Orthorhombic InB4P4Sb from first principles

InB4P4Sb was derived from GaB4P4Sb (Imm2; itself made from BP by substitution) by replacing Ga by In.

Method
VASP relaxed the cell in r2SCAN, with PBE PAW potentials (B, P, In_d, Sb), a 520 eV cutoff, Gaussian smearing of 0.1 eV. A copy was also relaxed with PBEsol (VASP).

Computing times, on virtual CPUs of a shared Intel Xeon server
Method | k-points | One run
r2SCAN (VASP) | 9×9×9 | 4.8 min on 2 CPUs
PBEsol (VASP) | 9×9×9 | 5 min on 1 CPU
v2-sregTM (VASP) | 9×9×9 | 3.5 min on 2 CPUs
SCAN (VASP) | 9×9×9 | 9.9 min on 2 CPUs
HSE06 (VASP) | 10×10×10 | 2 h on 16 CPUs
One run is the wall time to compute the 10-atom cell from scratch, at fixed geometry with those k-points, plus any analysis of its bands, orbitals and charges, which differs between methods. HSE06 (VASP) takes its exact exchange from every second k-point along each axis.

The formation energy's elemental references include orthorhombic P. The thermal expansion is from quasi-harmonic theory to first order, for the perfect crystal. Against 85 measured crystals, PBEsol's mean coefficient was typically 8% off in insulators and 12% in metals, mostly too low, and one time in ten a quarter off or more. The phonons were computed in supercells, with k-meshes of their own and a smearing of 0.3 eV. The heat capacity is that of harmonic phonons and any free electrons at the static lattice, with the work of expansion. Against 97 measured crystals, PBEsol's heat capacity was typically 1.5% off, and one time in ten 5% or more.

Properties
Property | r2SCAN | PBEsol
Formation energy (eV/atom) | −0.038 | 0.010
Volume per atom (Å³) | 15.17 | 14.96
Mean linear thermal expansion coefficient at 300 K (10⁻⁶/K) | n/a | 1.94
Heat capacity at constant pressure at 300 K (J/(K·mol of atoms)) | n/a | 18.1

It has no band gap in r2SCAN. It has none in HSE06 either.

Stability
At 0 K, PBEsol finds no imaginary vibration at the zone centre.

Structure
data_InB4P4Sb
_symmetry_space_group_name_H-M 'Imm2'
_symmetry_Int_Tables_number 44
_cell_length_a 3.439
_cell_length_b 3.447
_cell_length_c 25.608
_cell_angle_alpha 90
_cell_angle_beta 90
_cell_angle_gamma 90
loop_
_atom_site_label
_atom_site_fract_x
_atom_site_fract_y
_atom_site_fract_z
B1 0 0 0.6049
B2 0 0 0.2153
B3 0 0 0.7994
B4 0 0 0.3848
P1 0.5 0 0.2567
P2 0 0.5 0.3419
P3 0.5 0 0.4262
P4 0.5 0 0.0652
In1 0 0 0.9951
Sb1 0 0.5 0.1605